HfZr3O8 (C2/c)

HfZr3O8 was built from HfZr3O8 (P-4m2; itself made from ZrO2 by substitution) by rearranging the Zr and Hf atoms into a pattern of space group C2/c.

Structure relaxed by PBEsol in the program VASP. Relaxed separately: the machine-learned potential MACE-MPA-0.

Computing times, on virtual CPUs of a shared server
Method | k-points | One run
PBEsol (VASP) | 4×4×4 | 3 min on 4 CPUs
MACE-MPA-0 | n/a | under 1 s on 1 CPU
One run is the wall time to compute the 24-atom cell from scratch, at fixed geometry with those k-points, plus any analysis of its bands, orbitals and charges, which differs between methods.

Monoclinic, C2/c (No. 15), with a = 7.156 Å, b = 20.660 Å, c = 5.060 Å, β = 135.0°
O 8f (0.247, 0.3626, 0.249), 8f (0.254, 0.2381, 0.255), 8f (0.248, 0.1136, 0.248), 8f (0.250, 0.4881, 0.249)
Zr 4e (0, 0.0625, 1/4), 4e (0, 0.5629, 1/4), 4e (0, 0.1877, 3/4)
Hf 4e (0, 0.3123, 1/4)

Hf has 8 O at 2.05 to 2.36 Å; Zr has 8 O at 2.07 to 2.37 Å.

Band gap (eV): PBEsol gives 4.08
Formation energy (eV/atom): PBEsol gives −3.568, MACE-MPA-0 gives −3.537
Volume per atom (Å³): PBEsol gives 11.02, MACE-MPA-0 gives 11.66
Harmonic-mean electron mass (m_e): PBEsol gives 0.798

In PBEsol the gap is nearly direct in this ordered cell; the valence edge is mainly O p; the conduction edge is mainly Zr d.

At 0 K, MACE-MPA-0 finds a vibration that is very soft or unstable.